Relaxed structures: Ba3InGaSn2

In Ba3InGaSn2, a fraction x of the Ba atoms was replaced by Sr. Every composition used one cell of 14 atoms with 6 of these sites, and the atoms and the lattice relaxed.

Ba3InGaSn2 (Imm2), relaxed in r2SCAN (VASP):
{"group": "Imm2", "cell": {"a": 4.682, "b": 5.244, "c": 20.943}, "sites": [["Ba", "2a", 0, 0, 0.0002], ["Ba", "2a", 0, 0, 0.3638], ["Ba", "2b", 0, 0.5, 0.678], ["Ga", "2b", 0, 0.5, 0.1153], ["In", "2b", 0, 0.5, 0.2403], ["Sn", "2a", 0, 0, 0.544], ["Sn", "2a", 0, 0, 0.8208]]}

Ba3InGaSn2 (Imm2), relaxed in PBEsol (GPAW):
{"group": "Imm2", "cell": {"a": 4.632, "b": 5.136, "c": 20.744}, "sites": [["Ba", "2a", 0, 0, 0.3647], ["Ba", "2a", 0, 0, 0.9992], ["Ba", "2b", 0, 0.5, 0.6781], ["Ga", "2b", 0, 0.5, 0.1152], ["In", "2b", 0, 0.5, 0.2406], ["Sn", "2a", 0, 0, 0.5436], ["Sn", "2a", 0, 0, 0.8211]]}

Ba2SrInGaSn2 (P1), relaxed in PBEsol (GPAW):
14
Lattice="4.5903 5.042 -0.0009 4.5911 -5.0427 -0.0005 -2.2935 -2.5206 -10.2969" pbc="T T T"
Sn 4.595 -5.029 -9.369
Sn 4.596 -0.006 -9.437
Ga 2.288 -5.025 -7.921
Ga 2.313 -0.024 -7.922
Ba 0.006 -2.52 -6.62
Sr 4.585 -2.524 -6.628
In 2.284 -5.068 -5.335
In 2.302 0.027 -5.336
Sn -0.002 -0.005 -3.659
Sn 4.588 0.003 -3.64
Sr 2.305 -2.522 -2.889
Ba 6.874 -2.522 -2.743
Ba 4.589 -5.042 -0.037
Ba 4.598 0.002 -0.041

BaSr2InGaSn2 (Imm2), relaxed in r2SCAN (VASP):
{"group": "Imm2", "cell": {"a": 4.593, "b": 5.045, "c": 20.606}, "sites": [["Ba", "2b", 0, 0.5, 0.0019], ["Ga", "2a", 0, 0, 0.8841], ["In", "2a", 0, 0, 0.7589], ["Sn", "2b", 0, 0.5, 0.176], ["Sn", "2b", 0, 0.5, 0.4559], ["Sr", "2a", 0, 0, 0.3214], ["Sr", "2b", 0, 0.5, 0.6393]]}

BaSr2InGaSn2 (Imm2), relaxed in PBEsol (GPAW):
{"group": "Imm2", "cell": {"a": 4.55, "b": 4.955, "c": 20.4}, "sites": [["Ba", "2b", 0, 0.5, 0.0026], ["Ga", "2a", 0, 0, 0.8845], ["In", "2a", 0, 0, 0.7588], ["Sn", "2b", 0, 0.5, 0.1755], ["Sn", "2b", 0, 0.5, 0.4569], ["Sr", "2a", 0, 0, 0.3212], ["Sr", "2b", 0, 0.5, 0.6381]]}

BaSr5In2Ga2Sn4 (C2), relaxed in PBEsol (GPAW):
{"group": "C2", "cell": {"a": 6.69, "b": 20.185, "c": 6.691, "beta": 94.75}, "sites": [["Ba", "2b", 0, 0.4958, 0.5], ["Ga", "4c", 0.2499, 0.1145, 0.754], ["In", "4c", 0.2452, 0.7417, 0.2484], ["Sn", "2a", 0, 0.5397, 0], ["Sn", "2a", 0, 0.8284, 0], ["Sn", "2b", 0, 0.0415, 0.5], ["Sn", "2b", 0, 0.3231, 0.5], ["Sr", "2a", 0, 0.0009, 0], ["Sr", "2a", 0, 0.3633, 0], ["Sr", "2b", 0, 0.8637, 0.5], ["Sr", "4c", 0.2484, 0.178, 0.2508]]}

Sr3InGaSn2 (Imm2), relaxed in r2SCAN (VASP):
{"group": "Imm2", "cell": {"a": 4.545, "b": 4.979, "c": 20.156}, "sites": [["Ga", "2b", 0, 0.5, 0.1137], ["In", "2b", 0, 0.5, 0.242], ["Sn", "2a", 0, 0, 0.5387], ["Sn", "2a", 0, 0, 0.8269], ["Sr", "2a", 0, 0, 0.364], ["Sr", "2a", 0, 0, 0.9999], ["Sr", "2b", 0, 0.5, 0.6772]]}

Sr3InGaSn2 (Imm2), relaxed in PBEsol (GPAW):
{"group": "Imm2", "cell": {"a": 4.505, "b": 4.891, "c": 19.997}, "sites": [["Ga", "2b", 0, 0.5, 0.8864], ["In", "2b", 0, 0.5, 0.7578], ["Sn", "2a", 0, 0, 0.1727], ["Sn", "2a", 0, 0, 0.4619], ["Sr", "2a", 0, 0, 0.0008], ["Sr", "2a", 0, 0, 0.6353], ["Sr", "2b", 0, 0.5, 0.3226]]}
